Relaxed structures: Pt2SSe2Te

Biaxial strain was applied to Pt2SSe2Te in the (100) plane. Positive strain is tensile. Indices refer to the conventional cell of the ordered crystal (Pm). The atoms and the rest of the lattice relaxed, so that the only stress is the imposed one.

Pt2SSe2Te (Pm), -1.2% biaxial strain in the (100) plane, relaxed in PBE+D3(BJ) (VASP):
{"group": "Pm", "cell": {"a": 5.017, "b": 3.746, "c": 6.48, "beta": 90.8}, "sites": [["Pt", "1a", 0.005, 0, 0.0093], ["Pt", "1b", 0.9939, 0.5, 0.4912], ["S", "1a", 0.7706, 0, 0.3268], ["Se", "1a", 0.2404, 0, 0.6679], ["Se", "1b", 0.2834, 0.5, 0.1701], ["Te", "1b", 0.7068, 0.5, 0.8348]]}

Pt2SSe2Te (Pm), -2.4% biaxial strain in the (100) plane, relaxed in PBE+D3(BJ) (VASP):
{"group": "Pm", "cell": {"a": 5.118, "b": 3.7, "c": 6.401, "beta": 90.82}, "sites": [["Pt", "1a", 0.0051, 0, 0.0092], ["Pt", "1b", 0.9937, 0.5, 0.4911], ["S", "1a", 0.7705, 0, 0.3269], ["Se", "1a", 0.2404, 0, 0.6677], ["Se", "1b", 0.2833, 0.5, 0.1707], ["Te", "1b", 0.707, 0.5, 0.8345]]}

Pt2SSe2Te (Pm), -3.6% biaxial strain in the (100) plane, relaxed in PBE+D3(BJ) (VASP):
{"group": "Pm", "cell": {"a": 5.233, "b": 3.655, "c": 6.323, "beta": 90.84}, "sites": [["Pt", "1a", 0.0052, 0, 0.0091], ["Pt", "1b", 0.9936, 0.5, 0.491], ["S", "1a", 0.7709, 0, 0.3268], ["Se", "1a", 0.2401, 0, 0.6675], ["Se", "1b", 0.2826, 0.5, 0.1714], ["Te", "1b", 0.7076, 0.5, 0.8342]]}

Pt2SSe2Te (Pm), -3.6% biaxial strain in the (100) plane, other dimensions held, relaxed in PBE+D3(BJ) (VASP):
{"group": "Pm", "cell": {"a": 4.926, "b": 3.655, "c": 6.323, "beta": 90.77}, "sites": [["Pt", "1a", 0.0067, 0, 0.0098], ["Pt", "1b", 0.9914, 0.5, 0.4903], ["S", "1a", 0.7562, 0, 0.3271], ["Se", "1a", 0.2514, 0, 0.6658], ["Se", "1b", 0.296, 0.5, 0.1728], ["Te", "1b", 0.6983, 0.5, 0.8341]]}
